Relaxed structures: RuAlO3

In RuAlO3, every Al atom was replaced by V, Co or Ga. Each began in the structure of RuAlO3, and the atoms and the lattice relaxed within its symmetry.

RuAlO3 (R-3), spin-polarized, relaxed in PBEsol (VASP):
{"group": "R-3", "cell": {"a": 4.847, "c": 14.072}, "sites": [["Al", "6c", 0, 0, 0.1505], ["O", "18f", 0.0095, 0.3119, 0.7576], ["Ru", "6c", 0, 0, 0.3434]]}

RuGaO3 (R-3), held on the lattice of RuAlO3, spin-polarized, relaxed in PBEsol (VASP):
{"group": "R-3", "cell": {"a": 4.847, "c": 14.071}, "sites": [["Ga", "6c", 0, 0, 0.1447], ["O", "18f", 0.0025, 0.6949, 0.2449], ["Ru", "6c", 0, 0, 0.3428]]}
